Relaxed structures: Ge

In pure Ge, one Ge atom in 32 was replaced by Be, Nb or Rh. All runs used one cell of 32 atoms, in which the atoms and the lattice relaxed.

Be substituting for Ge in Ge (Fd-3m), 1 in 32, relaxed in r2SCAN:
{"group": "I-43m", "cell": {"a": 11.291}, "sites": [["Be", "2a", 0, 0, 0], ["Ge", "6b", 0, 0, 0.5], ["Ge", "8c", 0.1156, 0.1156, 0.8844], ["Ge", "24g", 0.0027, 0.2476, 0.7524], ["Ge", "24g", 0.1254, 0.1254, 0.3738]]}

Be substituting for Ge in Ge (Fd-3m), 1 in 32, relaxed in PBEsol:
{"group": "I-43m", "cell": {"a": 11.284}, "sites": [["Be", "2a", 0, 0, 0], ["Ge", "6b", 0, 0, 0.5], ["Ge", "8c", 0.1147, 0.1147, 0.8853], ["Ge", "24g", 0.0031, 0.2474, 0.7526], ["Ge", "24g", 0.1255, 0.1255, 0.3737]]}

Nb substituting for Ge in Ge (Fd-3m), 1 in 32, relaxed in r2SCAN:
{"group": "I-43m", "cell": {"a": 11.397}, "sites": [["Ge", "6b", 0, 0, 0.5], ["Ge", "8c", 0.1286, 0.1286, 0.8714], ["Ge", "24g", 0.0004, 0.2517, 0.7483], ["Ge", "24g", 0.124, 0.124, 0.3747], ["Nb", "2a", 0, 0, 0]]}

Nb substituting for Ge in Ge (Fd-3m), 1 in 32, relaxed in PBEsol:
{"group": "I-43m", "cell": {"a": 11.39}, "sites": [["Ge", "6b", 0, 0, 0.5], ["Ge", "8c", 0.1279, 0.1279, 0.8721], ["Ge", "24g", 0.0005, 0.2516, 0.7484], ["Ge", "24g", 0.124, 0.124, 0.3745], ["Nb", "2a", 0, 0, 0]]}

Rh substituting for Ge in Ge (Fd-3m), 1 in 32, relaxed in r2SCAN:
{"group": "I-43m", "cell": {"a": 11.335}, "sites": [["Ge", "6b", 0, 0, 0.5], ["Ge", "8c", 0.1211, 0.1211, 0.8789], ["Ge", "24g", 0.0002, 0.2491, 0.2491], ["Ge", "24g", 0.1253, 0.1253, 0.3746], ["Rh", "2a", 0, 0, 0]]}

Rh substituting for Ge in Ge (Fd-3m), 1 in 32, relaxed in PBEsol:
{"group": "I-43m", "cell": {"a": 11.331}, "sites": [["Ge", "6b", 0, 0, 0.5], ["Ge", "8c", 0.1204, 0.1204, 0.8796], ["Ge", "24g", 0, 0.249, 0.751], ["Ge", "24g", 0.1253, 0.1253, 0.3745], ["Rh", "2a", 0, 0, 0]]}
